Monoclinic Li2LuBiS4 from first principles

The starting structure is that of RbBiS2 (R-3m), with half of the Bi replaced by Lu and Rb replaced by Li in one ordered arrangement.

The geometry is from PBEsol (GPAW, 550 eV cutoff) under symmetry constraints. Single-point runs followed with the hybrid HSE06@PBE (GPAW). Values from the machine-learned potential PET-MAD-S 1.6 follow a separate relaxation.

Computing times, on virtual CPUs of a shared server
Method | k-points | One run
PBEsol (GPAW) | 7×4×7 | 5.9 min on 2 CPUs
HSE06@PBE (GPAW) | 4×2×4 | 3.3 min on 2 CPUs
PET-MAD-S 1.6 | n/a | under 1 s on 1 CPU
One run is the wall time to compute the 8-atom cell from scratch, at fixed geometry with those k-points, plus any analysis of its bands, orbitals and charges, which differs between methods.

Spin-orbit coupling is left out of the properties listed below, though the crystal holds Bi. The formation energy's elemental references include the S8 molecule. In PBEsol, the valence edge lies off the points of symmetry and was only roughly located, which at times puts the hole mass 10% or more off.

Property | Method and value
Band gap (eV) | PBEsol gives 1.88, HSE06@PBE gives 2.61
Formation energy (eV/atom) | PBEsol gives −1.328, PET-MAD-S 1.6 gives −1.491
Volume per atom (Å³) | PBEsol gives 19.88, PET-MAD-S 1.6 gives 20.40
Bulk modulus (GPa) | PBEsol gives 51, PET-MAD-S 1.6 gives 47
Harmonic-mean electron mass (m_e) | PBEsol gives 0.361
Harmonic-mean hole mass (m_e) | PBEsol gives 0.81
Shear modulus (GPa) | PBEsol gives 31, PET-MAD-S 1.6 gives 29

In PBEsol the gap is indirect; the valence edge is mainly S p.

At 0 K, PBEsol finds no imaginary vibration at the zone centre.

data_Li2LuBiS4
_symmetry_space_group_name_H-M 'C2/m'
_symmetry_Int_Tables_number 12
_cell_length_a 12.455
_cell_length_b 3.848
_cell_length_c 6.745
_cell_angle_alpha 90
_cell_angle_beta 100.24
_cell_angle_gamma 90
loop_
_atom_site_label
_atom_site_fract_x
_atom_site_fract_y
_atom_site_fract_z
Li1 0.2529 0 0.7455
S1 0.125 0 0.3841
S2 0.3696 0 0.1378
Lu1 0 0.5 0.5
Bi1 0 0 0

Li has 6 S at 2.66 to 2.78 Å; Lu has 6 S at 2.68 Å; Bi has 6 S at 2.77 to 2.78 Å.